Relaxed structures: Pb3SnSe4

In Pb3SnSe4, every Sn atom was replaced by Mg, Ge or Cd. Each began in the structure of Pb3SnSe4, and the atoms and the lattice relaxed within its symmetry.

Pb3SnSe4 (R-3m), relaxed in PBEsol (our DFT code):
{"group": "R-3m", "cell": {"a": 4.284, "c": 42.003}, "sites": [["Pb", "3a", 0, 0, 0], ["Pb", "6c", 0, 0, 0.2489], ["Se", "6c", 0, 0, 0.1269], ["Se", "6c", 0, 0, 0.3756], ["Sn", "3b", 0, 0, 0.5]]}

Pb3SnSe4 (R-3m), relaxed in SOGGA11 (VASP):
{"group": "R-3m", "cell": {"a": 4.276, "c": 41.92}, "sites": [["Pb", "3a", 0, 0, 0], ["Pb", "6c", 0, 0, 0.2484], ["Se", "6c", 0, 0, 0.1276], ["Se", "6c", 0, 0, 0.3759], ["Sn", "3b", 0, 0, 0.5]]}

Pb3MgSe4 (R-3m), relaxed in PBEsol (our DFT code):
{"group": "R-3m", "cell": {"a": 4.197, "c": 41.508}, "sites": [["Mg", "3b", 0, 0, 0.5], ["Pb", "3a", 0, 0, 0], ["Pb", "6c", 0, 0, 0.246], ["Se", "6c", 0, 0, 0.1324], ["Se", "6c", 0, 0, 0.377]]}

Pb3MgSe4 (R-3m), relaxed in SOGGA11 (VASP):
{"group": "R-3m", "cell": {"a": 4.205, "c": 41.491}, "sites": [["Mg", "3b", 0, 0, 0.5], ["Pb", "3a", 0, 0, 0], ["Pb", "6c", 0, 0, 0.2457], ["Se", "6c", 0, 0, 0.1328], ["Se", "6c", 0, 0, 0.3772]]}

Pb3GeSe4 (R-3m), unstable to distortion according to a learned potential, relaxed in PBEsol (our DFT code):
{"group": "R-3m", "cell": {"a": 4.207, "c": 41.601}, "sites": [["Ge", "3b", 0, 0, 0.5], ["Pb", "3a", 0, 0, 0], ["Pb", "6c", 0, 0, 0.246], ["Se", "6c", 0, 0, 0.1312], ["Se", "6c", 0, 0, 0.3769]]}

Pb3GeSe4 (R-3m), unstable to distortion according to a learned potential, relaxed in SOGGA11 (VASP):
{"group": "R-3m", "cell": {"a": 4.184, "c": 41.548}, "sites": [["Ge", "3b", 0, 0, 0.5], ["Pb", "3a", 0, 0, 0], ["Pb", "6c", 0, 0, 0.2452], ["Se", "6c", 0, 0, 0.1323], ["Se", "6c", 0, 0, 0.3774]]}

Pb3CdSe4 (R-3m), relaxed in PBEsol (our DFT code):
{"group": "R-3m", "cell": {"a": 4.235, "c": 41.337}, "sites": [["Cd", "3b", 0, 0, 0.5], ["Pb", "3a", 0, 0, 0], ["Pb", "6c", 0, 0, 0.2466], ["Se", "6c", 0, 0, 0.1309], ["Se", "6c", 0, 0, 0.3767]]}

Pb3CdSe4 (R-3m), relaxed in SOGGA11 (VASP):
{"group": "R-3m", "cell": {"a": 4.256, "c": 41.39}, "sites": [["Cd", "3b", 0, 0, 0.5], ["Pb", "3a", 0, 0, 0], ["Pb", "6c", 0, 0, 0.2467], ["Se", "6c", 0, 0, 0.1305], ["Se", "6c", 0, 0, 0.3766]]}

Pb3CdSe4 (R-3m), relaxed in r2SCAN (our DFT code):
{"group": "R-3m", "cell": {"a": 4.279, "c": 41.947}, "sites": [["Cd", "3b", 0, 0, 0.5], ["Pb", "3a", 0, 0, 0], ["Pb", "6c", 0, 0, 0.2466], ["Se", "6c", 0, 0, 0.1307], ["Se", "6c", 0, 0, 0.3767]]}

Pb3GeSe4 (R-3m), held on the lattice of Pb3SnSe4, relaxed in PBEsol (our DFT code):
{"group": "R-3m", "cell": {"a": 4.284, "c": 42.003}, "sites": [["Ge", "3b", 0, 0, 0.5], ["Pb", "3a", 0, 0, 0], ["Pb", "6c", 0, 0, 0.2462], ["Se", "6c", 0, 0, 0.131], ["Se", "6c", 0, 0, 0.3769]]}

Pb3GeSe4 (R-3m), held on the lattice of Pb3SnSe4, relaxed in SOGGA11 (VASP):
{"group": "R-3m", "cell": {"a": 4.276, "c": 41.922}, "sites": [["Ge", "3b", 0, 0, 0.5], ["Pb", "3a", 0, 0, 0], ["Pb", "6c", 0, 0, 0.2451], ["Se", "6c", 0, 0, 0.1323], ["Se", "6c", 0, 0, 0.3774]]}
